Relaxed structures: KTaO3

One point defect at a time was put into KTaO3: O vacancy; Ta vacancy. The perfect cell has 35 atoms. Its lattice was held, and the atoms relaxed.

A neutral O vacancy in KTaO3 (Pm-3m), 35-atom cell, spin-polarized, relaxed in PBEsol (VASP):
34
Lattice="3.9902 -3.9902 -3.9902 -3.9902 0 -7.9803 7.9803 3.9902 0" pbc="T T T"
K 2.002 -1.992 -9.975
O 3.991 -0.01 -9.969
O 7.98 0.067 -9.997
O 1.994 -3.974 -7.98
O -0.026 -1.968 -7.977
O 4.016 -2.022 -7.984
Ta 3.994 -0.082 -7.982
Ta 0.008 0.029 -7.978
O 1.996 -0.016 -7.98
O 5.985 0 -7.98
O -2.017 0.061 -7.984
Ta 7.976 0.082 -7.978
Ta 3.994 3.856 -7.98
O 3.991 1.969 -7.947
K 1.988 -1.998 -5.985
K 5.988 -1.987 -5.98
O 3.99 -0.067 -5.963
O 0 0 -5.985
O 7.98 0.01 -5.992
K 1.982 1.987 -5.989
K 5.998 2.003 -5.981
O 2.017 -0.061 -3.987
O 5.965 -0.052 -3.989
Ta -0.008 -0.029 -3.993
Ta 7.98 0 -3.99
Ta 3.986 0.134 -3.991
O 9.995 0.052 -3.991
O 3.99 2.021 -4.024
O 7.947 1.987 -3.971
O 0.001 0.035 -1.969
O 3.989 -0.035 -2.021
K 5.985 1.995 -1.995
K 9.972 1.987 -2
O 4.023 2.003 -0.019

A neutral Ta vacancy in KTaO3 (Pm-3m), 35-atom cell, spin-polarized, relaxed in PBEsol (VASP):
{"group": "R-3", "cell": {"a": 14.93, "c": 6.911}, "sites": [["K", "3b", 0, 0, 0.5], ["K", "18f", 0.0458, 0.2261, 0.1573], ["O", "9d", 0, 0.5, 0.5], ["O", "18f", 0.0248, 0.6201, 0.8408], ["O", "18f", 0.0298, 0.1269, 0.8195], ["O", "18f", 0.0727, 0.8554, 0.4983], ["Ta", "18f", 0.0464, 0.2379, 0.6652]]}
